Relaxed structures: Ca4Al6O13

In Ca4Al6O13, one Ca atom in 8 was replaced by Ag or In. All runs used one cell of 46 atoms, in which the atoms and the lattice relaxed.

Ca4Al6O13 (I-43m), relaxed in r2SCAN (VASP):
{"group": "I-43m", "cell": {"a": 8.809}, "sites": [["Al", "12d", 0, 0.25, 0.5], ["Ca", "8c", 0.154, 0.154, 0.154], ["O", "2a", 0, 0, 0], ["O", "24g", 0.089, 0.3601, 0.6399]]}

Ag substituting for Ca in Ca4Al6O13 (I-43m), 1 in 8, spin-polarized, relaxed in r2SCAN (VASP):
{"group": "R3m", "cell": {"a": 12.462, "c": 15.157}, "sites": [["Ag", "3a", 0, 0, 0.854], ["Al", "18c", 0.0838, 0.4169, 0.9167], ["Al", "18c", 0.086, 0.4179, 0.4172], ["Ca", "3a", 0, 0, 0.3454], ["Ca", "9b", 0.1016, 0.2032, 0.5527], ["Ca", "9b", 0.1035, 0.2069, 0.0508], ["O", "3a", 0, 0, 0.4997], ["O", "3a", 0, 0, 0.9993], ["O", "9b", 0.0875, 0.175, 0.7676], ["O", "9b", 0.09, 0.18, 0.2678], ["O", "9b", 0.1812, 0.3624, 0.4559], ["O", "9b", 0.1847, 0.3694, 0.9582], ["O", "18c", 0.0016, 0.2756, 0.6368], ["O", "18c", 0.0593, 0.3916, 0.803]]}

Ag substituting for Ca in Ca4Al6O13 (I-43m), 1 in 8, spin-polarized, relaxed in PBEsol (VASP):
{"group": "R3m", "cell": {"a": 12.445, "c": 15.123}, "sites": [["Ag", "3a", 0, 0, 0.8559], ["Al", "18c", 0.0837, 0.417, 0.9167], ["Al", "18c", 0.0862, 0.4179, 0.4173], ["Ca", "3a", 0, 0, 0.3464], ["Ca", "9b", 0.1009, 0.2019, 0.5525], ["Ca", "9b", 0.103, 0.2059, 0.0503], ["O", "3a", 0, 0, 0.4999], ["O", "3a", 0, 0, 0.9993], ["O", "9b", 0.0868, 0.1736, 0.7693], ["O", "9b", 0.0892, 0.1784, 0.2694], ["O", "9b", 0.1799, 0.3597, 0.4565], ["O", "9b", 0.1834, 0.3668, 0.9584], ["O", "18c", 0.0016, 0.2737, 0.6358], ["O", "18c", 0.0609, 0.3937, 0.8018]]}

In substituting for Ca in Ca4Al6O13 (I-43m), 1 in 8, spin-polarized, relaxed in r2SCAN (VASP):
{"group": "R3m", "cell": {"a": 12.453, "c": 15.258}, "sites": [["Al", "18c", 0.0832, 0.4159, 0.917], ["Al", "18c", 0.0849, 0.4175, 0.4161], ["Ca", "3a", 0, 0, 0.3441], ["Ca", "9b", 0.1023, 0.2046, 0.5504], ["Ca", "9b", 0.1031, 0.2061, 0.0531], ["In", "3a", 0, 0, 0.8478], ["O", "3a", 0, 0, 0.0115], ["O", "3a", 0, 0, 0.4985], ["O", "9b", 0.0868, 0.1736, 0.7673], ["O", "9b", 0.0908, 0.1816, 0.2683], ["O", "9b", 0.1822, 0.3644, 0.4545], ["O", "9b", 0.1844, 0.3688, 0.9584], ["O", "18c", 0.0034, 0.2764, 0.6367], ["O", "18c", 0.058, 0.3904, 0.804]]}

In substituting for Ca in Ca4Al6O13 (I-43m), 1 in 8, spin-polarized, relaxed in PBEsol (VASP):
{"group": "R3m", "cell": {"a": 12.443, "c": 15.223}, "sites": [["Al", "18c", 0.0833, 0.4164, 0.9168], ["Al", "18c", 0.0846, 0.417, 0.4165], ["Ca", "3a", 0, 0, 0.3458], ["Ca", "9b", 0.1017, 0.2033, 0.5509], ["Ca", "9b", 0.1027, 0.2055, 0.0518], ["In", "3a", 0, 0, 0.8496], ["O", "3a", 0, 0, 0.0073], ["O", "3a", 0, 0, 0.4992], ["O", "9b", 0.0869, 0.1738, 0.7691], ["O", "9b", 0.0898, 0.1796, 0.2702], ["O", "9b", 0.181, 0.362, 0.4555], ["O", "9b", 0.1831, 0.3663, 0.9581], ["O", "18c", 0.0005, 0.2741, 0.1361], ["O", "18c", 0.0031, 0.2746, 0.6358]]}
